Relaxed structures: LuOs3B2

In LuOs3B2, every Os atom was replaced by Co or Rh. Each began in the structure of LuOs3B2, and the atoms and the lattice relaxed within its symmetry.

LuOs3B2 (P6/mmm), relaxed in PBEsol (our DFT code):
{"group": "P6/mmm", "cell": {"a": 5.472, "c": 2.996}, "sites": [["B", "2c", "1/3", "2/3", 0], ["Lu", "1a", 0, 0, 0], ["Os", "3g", 0, 0.5, 0.5]]}

LuCo3B2 (P6/mmm), relaxed in PBE (VASP):
{"group": "P6/mmm", "cell": {"a": 4.942, "c": 3.02}, "sites": [["B", "2c", "1/3", "2/3", 0], ["Co", "3g", 0, 0.5, 0.5], ["Lu", "1a", 0, 0, 0]]}

LuRh3B2 (P6/mmm), relaxed in PBEsol (our DFT code):
{"group": "P6/mmm", "cell": {"a": 5.32, "c": 3.102}, "sites": [["B", "2c", "1/3", "2/3", 0], ["Lu", "1a", 0, 0, 0], ["Rh", "3g", 0, 0.5, 0.5]]}

LuRh3B2 (P6/mmm), relaxed in PBE (VASP):
{"group": "P6/mmm", "cell": {"a": 5.38, "c": 3.133}, "sites": [["B", "2c", "1/3", "2/3", 0], ["Lu", "1a", 0, 0, 0], ["Rh", "3g", 0, 0.5, 0.5]]}

LuCo3B2 (P6/mmm), held on the lattice of LuOs3B2, spin-polarized, relaxed in PBEsol (our DFT code):
{"group": "P6/mmm", "cell": {"a": 5.472, "c": 2.996}, "sites": [["B", "2c", "1/3", "2/3", 0], ["Co", "3g", 0, 0.5, 0.5], ["Lu", "1a", 0, 0, 0]]}

LuCo3B2 (P6/mmm), held on the lattice of LuOs3B2, spin-polarized, relaxed in PBE (VASP):
{"group": "P6/mmm", "cell": {"a": 5.529, "c": 3.025}, "sites": [["B", "2c", "1/3", "2/3", 0], ["Co", "3g", 0, 0.5, 0.5], ["Lu", "1a", 0, 0, 0]]}

LuCo3B2 (P6/mmm), held on the lattice of LuOs3B2, spin-polarized, relaxed in r2SCAN (our DFT code) (doubtful):
{"group": "P6/mmm", "cell": {"a": 5.49, "c": 3.012}, "sites": [["B", "2c", "1/3", "2/3", 0], ["Co", "3g", 0, 0.5, 0.5], ["Lu", "1a", 0, 0, 0]]}
